Relaxed structures: Zr3TiWSi3

One point defect at a time was put into Zr3TiWSi3: Ti-on-W antisite; Si interstitial; Zr interstitial. The perfect cell has 32 atoms. Its lattice was held, and the atoms relaxed.

Zr3TiWSi3 (P-6c2), relaxed in r2SCAN:
{"group": "P-6c2", "cell": {"a": 7.755, "c": 5.283}, "sites": [["Si", "6k", 0.3335, 0.065, 0.25], ["Ti", "2a", 0, 0, 0], ["W", "2e", "2/3", "1/3", 0], ["Zr", "6k", 0.0803, 0.4147, 0.75]]}

Zr3TiWSi3 (P-6c2), relaxed in PBEsol:
{"group": "P-6c2", "cell": {"a": 7.701, "c": 5.245}, "sites": [["Si", "6k", 0.3332, 0.0656, 0.25], ["Ti", "2a", 0, 0, 0], ["W", "2e", "2/3", "1/3", 0], ["Zr", "6k", 0.0816, 0.416, 0.75]]}

A neutral Ti-on-W antisite in Zr3TiWSi3 (P-6c2), 32-atom cell, relaxed in r2SCAN:
{"group": "P312", "cell": {"a": 7.755, "c": 10.566}, "sites": [["Si", "6l", 0.0639, 0.332, 0.8734], ["Si", "6l", 0.0647, 0.3325, 0.375], ["Ti", "1a", 0, 0, 0], ["Ti", "1c", "1/3", "2/3", 0], ["Ti", "1d", "1/3", "2/3", 0.5], ["Ti", "2h", "1/3", "2/3", 0.2507], ["W", "1b", 0, 0, 0.5], ["W", "2g", 0, 0, 0.2503], ["Zr", "6l", 0.4141, 0.0811, 0.6246], ["Zr", "6l", 0.4141, 0.081, 0.1255]]}

A neutral Ti-on-W antisite in Zr3TiWSi3 (P-6c2), 32-atom cell, relaxed in PBEsol:
{"group": "P312", "cell": {"a": 7.701, "c": 10.49}, "sites": [["Si", "6l", 0.065, 0.3324, 0.8737], ["Si", "6l", 0.0658, 0.3329, 0.375], ["Ti", "1a", 0, 0, 0], ["Ti", "1c", "1/3", "2/3", 0], ["Ti", "1d", "1/3", "2/3", 0.5], ["Ti", "2h", "1/3", "2/3", 0.2506], ["W", "1b", 0, 0, 0.5], ["W", "2g", 0, 0, 0.2499], ["Zr", "6l", 0.4153, 0.0826, 0.6247], ["Zr", "6l", 0.4154, 0.0824, 0.1256]]}

A neutral Si interstitial in Zr3TiWSi3 (P-6c2), 32-atom cell, relaxed in r2SCAN:
{"group": "P312", "cell": {"a": 7.755, "c": 10.566}, "sites": [["Si", "1e", "2/3", "1/3", 0], ["Si", "6l", 0.0616, 0.3347, 0.8756], ["Si", "6l", 0.065, 0.3318, 0.3786], ["Ti", "1c", "1/3", "2/3", 0], ["Ti", "1d", "1/3", "2/3", 0.5], ["Ti", "2h", "1/3", "2/3", 0.2524], ["W", "1a", 0, 0, 0], ["W", "1b", 0, 0, 0.5], ["W", "2g", 0, 0, 0.2508], ["Zr", "6l", 0.4009, 0.0701, 0.1342], ["Zr", "6l", 0.415, 0.0818, 0.6246]]}

A neutral Si interstitial in Zr3TiWSi3 (P-6c2), 32-atom cell, relaxed in PBEsol:
{"group": "P312", "cell": {"a": 7.701, "c": 10.49}, "sites": [["Si", "1e", "2/3", "1/3", 0], ["Si", "6l", 0.0613, 0.3351, 0.8762], ["Si", "6l", 0.066, 0.3322, 0.3789], ["Ti", "1c", "1/3", "2/3", 0], ["Ti", "1d", "1/3", "2/3", 0.5], ["Ti", "2h", "1/3", "2/3", 0.2524], ["W", "1a", 0, 0, 0], ["W", "1b", 0, 0, 0.5], ["W", "2g", 0, 0, 0.2506], ["Zr", "6l", 0.4006, 0.0699, 0.1349], ["Zr", "6l", 0.4162, 0.0832, 0.6247]]}

A neutral Zr interstitial in Zr3TiWSi3 (P-6c2), 32-atom cell, relaxed in r2SCAN (doubtful: a reported test of magnetic order or of stability may not show what is said of it):
33
Lattice="7.7555 0 0 -3.8777 6.7164 0 0 0 10.5661" pbc="T T T"
W 7.65 0.082 0.033
Si -1.132 2.289 1.32
Zr 3.685 2.317 1.332
Si 2.338 4.679 1.323
Si -1.569 6.666 1.349
Zr 4.997 0.217 1.362
Ti 1.302 2.283 1.376
Zr 4.978 4.404 1.354
W 7.653 0.087 2.687
Zr -0.113 4.538 2.705
Zr 2.792 0.63 3.987
Zr 5.705 2.307 3.974
Zr 2.791 3.994 3.975
Si 0.677 2.27 4.078
Si -2.477 5.008 4.112
Si 1.466 6.363 4.117
W 7.643 0.072 5.344
Ti -0.114 4.542 5.398
Si -0.904 2.293 6.642
Zr 4.727 3.984 6.647
Si 2.227 4.993 6.644
Zr 4.727 0.63 6.654
Zr 1.823 2.307 6.657
Si -1.671 6.349 6.651
Ti -0.111 4.536 7.935
W 7.641 0.073 7.957
Si -2.448 4.997 9.198
Si 1.444 6.335 9.21
Zr 2.784 0.627 9.298
Si 0.664 2.296 9.266
Zr 5.694 2.297 9.287
Zr 2.799 3.988 9.285
Ti -0.112 4.532 10.544

A neutral Zr interstitial in Zr3TiWSi3 (P-6c2), 32-atom cell, relaxed in PBEsol (doubtful: a reported test of magnetic order or of stability may not show what is said of it):
33
Lattice="7.7008 0 0 -3.8504 6.669 0 0 0 10.49" pbc="T T T"
W 7.596 0.08 0.032
Si -1.127 2.267 1.311
Zr 3.659 2.301 1.32
Zr 4.951 4.374 1.345
Si 2.328 4.65 1.313
Si -1.561 6.622 1.339
Zr 4.956 0.209 1.354
Ti 1.293 2.275 1.367
W 7.598 0.085 2.669
Zr -0.111 4.505 2.685
Zr 5.659 2.29 3.947
Zr 2.774 3.962 3.948
Zr 2.775 0.629 3.961
Si 0.669 2.256 4.049
Si -2.456 4.974 4.082
Si 1.454 6.314 4.087
W 7.589 0.072 5.305
Ti -0.113 4.51 5.356
Zr 4.69 0.633 6.606
Si -0.893 2.28 6.594
Zr 1.817 2.29 6.609
Zr 4.69 3.948 6.599
Si 2.207 4.961 6.596
Si -1.659 6.299 6.604
W 7.587 0.073 7.902
Ti -0.111 4.504 7.877
Si -2.427 4.962 9.133
Si 1.431 6.286 9.144
Zr 2.766 0.628 9.227
Si 0.656 2.283 9.199
Zr 5.648 2.279 9.217
Zr 2.783 3.956 9.214
Ti -0.112 4.5 10.47
